Cubic Hf3TiNi4Sn4 from first principles

Hf3TiNi4Sn4 was modelled from HfNiSn (F-43m) by replacing 25% of the Hf by Ti in an ordered pattern.

VASP relaxed the cell in PBEsol, with PBE PAW potentials (Ti_sv, Ni, Sn_d, Hf_pv), a 450 eV cutoff, Gaussian smearing of 0.02 eV. A copy was also relaxed with the machine-learned potential PET-OMAD-S.

Computing times, on virtual CPUs of a shared server
Method | k-points | One run
PBEsol (VASP) | 4×4×4 | 2 min on 1 CPU
SCAN (VASP) | 4×4×4 | 5.3 min on 1 CPU
PET-OMAD-S | n/a | under 1 s on 1 CPU
One run is the wall time to compute the 12-atom cell from scratch, at fixed geometry with those k-points, plus any analysis of its bands, orbitals and charges, which differs between methods.

The properties listed below are for a state with no moment on Ni. The thermal expansion is from quasi-harmonic theory to first order, for the perfect crystal. Against 85 measured crystals, PBEsol's mean coefficient was typically 8% off in insulators and 12% in metals, mostly too low, and one time in ten a quarter off or more. The phonons were computed in supercells, with k-meshes of their own. The learned potential's expansion is only a rough guide: typically 10% off PBEsol's, and at times a third or more.

The crystal is cubic (P-43m). Its primitive cell in extended XYZ format, in Å:
12
Lattice="-5.997 0 0 0 0 5.997 0 5.997 0" pbc="T T T"
Ni -4.515 1.482 1.482
Ni -4.515 4.515 4.515
Ni -1.482 4.515 1.482
Ni -1.482 1.482 4.515
Sn -2.998 2.998 2.998
Sn -2.998 0 0
Sn 0 0 2.998
Sn 0 2.998 0
Ti 0 0 0
Hf 0 2.998 2.998
Hf -2.998 2.998 0
Hf -2.998 0 2.998

At 0 K, PBEsol finds no imaginary vibration at the zone centre. Its PBEsol energy of mixing from HfNiSn and TiNiSn in the F-43m structure is +8 meV/atom.

Property | PBEsol | PET-OMAD-S
Band gap (eV) | 0.40 | n/a
Formation energy (eV/atom) | −0.660 | n/a
Volume per atom (Å³) | 17.97 | 18.02
Mean linear thermal expansion coefficient at 300 K (10⁻⁶/K) | 8.09 | 8.97

In PBEsol the gap is direct in this ordered cell; the valence edge is mainly Hf d and Ti d; the conduction edge is mainly Ni d and Hf d.